Relaxed structures: Re6Cl17F

A second F atom was put on Cl sites at different distances from the first, in F-doped ReCl3. All runs used one cell of 24 atoms, in which the atoms and the lattice relaxed.

Re6Cl17F (Cm), relaxed in r2SCAN+rVV10:
{"group": "Cm", "cell": {"a": 14.447, "b": 10.177, "c": 8.991, "beta": 114.59}, "sites": [["Cl", "2a", 0.0032, 0.5, 0.1723], ["Cl", "2a", 0.2365, 0.5, 0.9579], ["Cl", "2a", 0.2673, 0, 0.0431], ["Cl", "2a", 0.3764, 0.5, 0.5906], ["Cl", "2a", 0.4975, 0, 0.8219], ["Cl", "4b", 0.1066, 0.1573, 0.7245], ["Cl", "4b", 0.1475, 0.2641, 0.1174], ["Cl", "4b", 0.1575, 0.337, 0.4857], ["Cl", "4b", 0.3333, 0.1551, 0.5002], ["Cl", "4b", 0.3525, 0.2365, 0.8745], ["Cl", "4b", 0.3945, 0.3426, 0.2791], ["F", "2a", 0.1364, 0, 0.4554], ["Re", "2a", 0.1495, 0.5, 0.1156], ["Re", "2a", 0.3523, 0, 0.8818], ["Re", "4b", 0.2332, 0.1165, 0.6475], ["Re", "4b", 0.2653, 0.3815, 0.3517]]}

Re6Cl17F (Cm), relaxed in rVV10:
{"group": "Cm", "cell": {"a": 13.873, "b": 10.494, "c": 8.778, "beta": 110.95}, "sites": [["Cl", "2a", 0.0025, 0.5, 0.8156], ["Cl", "2a", 0.2488, 0.5, 0.947], ["Cl", "2a", 0.2567, 0, 0.0541], ["Cl", "2a", 0.3758, 0.5, 0.5895], ["Cl", "2a", 0.4988, 0, 0.1768], ["Cl", "4b", 0.0963, 0.1555, 0.7362], ["Cl", "4b", 0.1515, 0.2683, 0.1146], ["Cl", "4b", 0.1527, 0.3365, 0.4914], ["Cl", "4b", 0.3365, 0.1547, 0.4924], ["Cl", "4b", 0.3497, 0.2325, 0.876], ["Cl", "4b", 0.4064, 0.3462, 0.2716], ["F", "2a", 0.1328, 0, 0.4576], ["Re", "2a", 0.1534, 0.5, 0.1122], ["Re", "2a", 0.3493, 0, 0.8842], ["Re", "4b", 0.2298, 0.1153, 0.6497], ["Re", "4b", 0.2681, 0.3827, 0.3496]]}

Re3Cl8F (P1), close pair, relaxed in r2SCAN+rVV10:
24
Lattice="5.1964 3.0921 6.4006 -5.127 2.9712 6.3937 -0.0685 -5.8212 6.2971" pbc="T T T"
Cl -0.008 -2.702 5.202
Re -1.218 -0.616 5.223
Re 1.191 -0.625 5.17
Cl 2.404 1.439 5.201
Re 0.005 1.467 5.225
Cl -2.389 1.489 5.351
Cl -1.656 -0.948 7.536
Cl 1.638 -0.878 7.49
Cl 0.094 1.956 7.55
Cl -0.15 -3.857 9.326
F -3.626 -2.105 9.329
Cl -3.57 2.115 9.353
Cl 3.517 2.311 9.427
Cl 3.59 -1.856 9.729
Cl 0.178 4.158 9.806
Cl 0.085 -1.716 11.593
Cl -1.624 1.09 11.581
Cl 1.698 1.054 11.629
Cl -2.353 -1.246 13.865
Re 0.026 -1.214 13.901
F 2.112 -1.018 13.925
Re 1.202 0.835 13.902
Re -1.193 0.855 13.903
Cl 0.057 2.917 13.883

Re3Cl8F (P1), close pair, relaxed in rVV10 (doubtful: it relaxed to a cell whose proportions differ from the given one's by over 8%):
24
Lattice="5.3914 3.2287 5.9178 -5.2322 3.0057 5.8873 -0.1114 -5.9888 5.8115" pbc="T T T"
Cl 0.011 -2.735 4.737
Re 1.228 -0.634 4.689
Re 0.025 1.501 4.746
Cl 2.455 1.46 4.72
Re -1.226 -0.621 4.758
Cl -2.395 1.527 4.889
Cl 1.705 -0.886 7.039
Cl -1.72 -0.976 7.076
Cl 0.131 2.026 7.091
Cl -0.196 -4.003 8.327
Cl -3.652 2.142 8.327
Cl 3.676 2.449 8.454
F -3.76 -2.21 8.843
Cl 3.716 -1.884 9.273
Cl 0.229 4.291 9.328
Cl 0.116 -1.779 10.574
Cl -1.636 1.101 10.552
Cl 1.806 1.074 10.62
Cl -2.352 -1.265 12.849
Re 0.059 -1.245 12.904
F 2.181 -1.045 12.932
Re 1.262 0.846 12.9
Re -1.18 0.865 12.903
Cl 0.091 2.95 12.869

Re3Cl8F (C2/m), middle pair, relaxed in rVV10:
{"group": "C2/m", "cell": {"a": 12.645, "b": 10.875, "c": 8.383, "beta": 105.84}, "sites": [["Cl", "4i", 0.0116, 0.5, 0.3149], ["Cl", "4i", 0.2278, 0, 0.5632], ["Cl", "8j", 0.0712, 0.148, 0.2381], ["Cl", "8j", 0.1548, 0.3444, 0.0133], ["Cl", "8j", 0.1577, 0.2764, 0.6188], ["F", "4i", 0.1309, 0, 0.9568], ["Re", "4i", 0.1596, 0.5, 0.6104], ["Re", "8j", 0.2243, 0.1114, 0.1521]]}

Re3Cl8F (Cm), far pair, relaxed in r2SCAN+rVV10:
{"group": "Cm", "cell": {"a": 14.586, "b": 10.057, "c": 9.073, "beta": 116.79}, "sites": [["Cl", "2a", 0.0037, 0.5, 0.1866], ["Cl", "2a", "5/24", 0.5, 0.9364], ["Cl", "2a", 0.2658, 0, 0.0334], ["Cl", "2a", 0.3838, 0.5, 0.5851], ["Cl", "4b", 0.1108, 0.1595, 0.7145], ["Cl", "4b", 0.1383, 0.2608, 0.1142], ["Cl", "4b", 0.1645, 0.3386, 0.4873], ["Cl", "4b", 0.3423, 0.1566, 0.5109], ["Cl", "4b", 0.36, 0.2389, 0.8808], ["Cl", "4b", 0.3871, 0.3401, 0.2659], ["F", "2a", 0.1415, 0, 0.4497], ["F", "2a", 0.488, 0, 0.8703], ["Re", "2a", 0.1395, 0.5, 0.1131], ["Re", "2a", 0.3566, 0, 0.8892], ["Re", "4b", 0.2388, 0.1177, 0.6476], ["Re", "4b", 0.2648, 0.3802, 0.347]]}

Re3Cl8F (Cm), far pair, relaxed in rVV10:
{"group": "Cm", "cell": {"a": 14.242, "b": 10.248, "c": 8.998, "beta": 114.49}, "sites": [["Cl", "2a", 0.0006, 0.5, 0.1887], ["Cl", "2a", 0.2165, 0.5, 0.9306], ["Cl", "2a", 0.2588, 0, 0.0392], ["Cl", "2a", 0.3839, 0.5, 0.5834], ["Cl", "4b", 0.1043, 0.1604, 0.7234], ["Cl", "4b", 0.1408, 0.2621, 0.1127], ["Cl", "4b", 0.1604, 0.3383, 0.4889], ["Cl", "4b", 0.344, 0.1557, 0.506], ["Cl", "4b", 0.3584, 0.2377, 0.8806], ["Cl", "4b", 0.3962, 0.3416, 0.2629], ["F", "2a", 0.1379, 0, 0.4522], ["F", "2a", 0.4905, 0, 0.867], ["Re", "2a", 0.1422, 0.5, 0.111], ["Re", "2a", 0.3547, 0, 0.8905], ["Re", "4b", 0.2362, 0.1179, 0.6491], ["Re", "4b", 0.2671, 0.3802, 0.3454]]}
